Cu2B2S3Se (P1)

This crystal was modelled from Cu2B2S3Se (C2) by rearranging the S and Se atoms into a pattern of space group P1.

Method
Structure relaxed by HSE06 in the program VASP. Relaxed separately: r2SCAN (VASP) and the machine-learned potential PET-OMAD-S.

Computing times, on virtual CPUs of a shared AMD EPYC server
Method | k-points | One run
HSE06 (VASP) | 3×3×2 | 8.8 min on 16 CPUs
r2SCAN (VASP) | 5×5×4 | 3.6 min on 16 CPUs
HSE03 (VASP) | 3×3×2 | 4.5 min on 16 CPUs
PET-OMAD-S | n/a | under 1 s on 1 CPU
One run is the wall time to compute the 16-atom cell from scratch, at fixed geometry with those k-points, plus any analysis of its bands, orbitals and charges, which differs between methods. Semilocal runs correct the energies, forces and stresses of HSE06 (VASP) for a coarse k-mesh, and a single run's time leaves them out.

The formation energy's elemental references include the S8 molecule. The HSE06 k-mesh is coarse, which can put its gap about 0.05 eV off.

Structure
The crystal is triclinic (P1). Its primitive cell in POSCAR format:
Cu2B2S3Se
1.0
-5.1994 -2.5729 0.0618
-2.7674 2.529 -4.4276
2.3904 -5.1026 -4.5128
B S Se Cu
4 6 2 4
Direct
0.2387 0.5041 0.107
0.7507 0.9935 0.6
0.7405 0.514 0.86
0.2291 0.0027 0.3475
0.3965 0.5984 0.8881
0.8917 0.0993 0.3824
0.8944 0.5989 0.0787
0.3336 0.1614 0.1373
0.837 0.6549 0.6343
0.3307 0.6613 0.3229
0.3899 0.1034 0.5785
0.8436 0.1508 0.8341
0.2382 0.5226 0.6088
0.731 0.9946 0.1201
0.7339 0.5051 0.3583
0.2572 0.9929 0.8715

Stability
At 0 K, PET-OMAD-S finds no imaginary vibration in a supercell of 64 atoms. In HSE06 another ordering, of space group P1, lies 3 meV/atom lower.

Properties
Property | HSE06 | r2SCAN | PET-OMAD-S
Band gap (eV) | 2.56 | 1.80 | n/a
Formation energy (eV/atom) | −0.394 | −0.382 | −0.348
Volume per atom (Å³) | 14.79 | 14.73 | 14.40
Bulk modulus (GPa) | n/a | n/a | 115

In HSE06 the gap is direct in this ordered cell; the valence edge is mainly Cu d and S p.